Relaxed structures: Zn3SSe2

Superlattices of Zn3SSe2 and Mg3SSe2 were built with (100) interfaces. Each has n planes of Zn and then n of Mg, and n was varied. Indices refer to the conventional cell of the ordered crystal (I-4m2). On the cubic axes of the simpler crystal in which S and Se aren't told apart, (100) is of the type {110}. Each stands free: its atoms and lattice relaxed, so the two kinds of layer share one in-plane lattice. The two pure crystals are given unstrained, in the same structure.

Mg3Zn3S2Se4 (P-4m2), 1 + 1 superlattice, relaxed in PBEsol (VASP):
{"group": "P-4m2", "cell": {"a": 4.016, "c": 17.158}, "sites": [["Mg", "1a", 0, 0, 0], ["Mg", "2e", 0, 0, 0.3275], ["S", "2g", 0, 0.5, 0.2457], ["Se", "2g", 0, 0.5, 0.5815], ["Se", "2g", 0, 0.5, 0.9087], ["Zn", "1c", 0.5, 0.5, 0.5], ["Zn", "2f", 0.5, 0.5, 0.1729]]}

Mg3Zn3S2Se4 (Pmn21), 2 + 2 superlattice, relaxed in PBEsol (VASP):
{"group": "Pmn2_1", "cell": {"a": 4.016, "b": 8.085, "c": 17.031}, "sites": [["Mg", "2a", 0, 0.8653, 0.6736], ["Mg", "2a", 0, 0.8678, 0.3263], ["Mg", "2a", 0, 0.8696, 0.0013], ["S", "2a", 0, 0.1338, 0.2549], ["S", "2a", 0, 0.6131, 0.2457], ["Se", "2a", 0, 0.1311, 0.5928], ["Se", "2a", 0, 0.1318, 0.9177], ["Se", "2a", 0, 0.6166, 0.5808], ["Se", "2a", 0, 0.6179, 0.9098], ["Zn", "2a", 0, 0.3801, 0.3274], ["Zn", "2a", 0, 0.3807, 0.9982], ["Zn", "2a", 0, 0.3829, 0.6715]]}
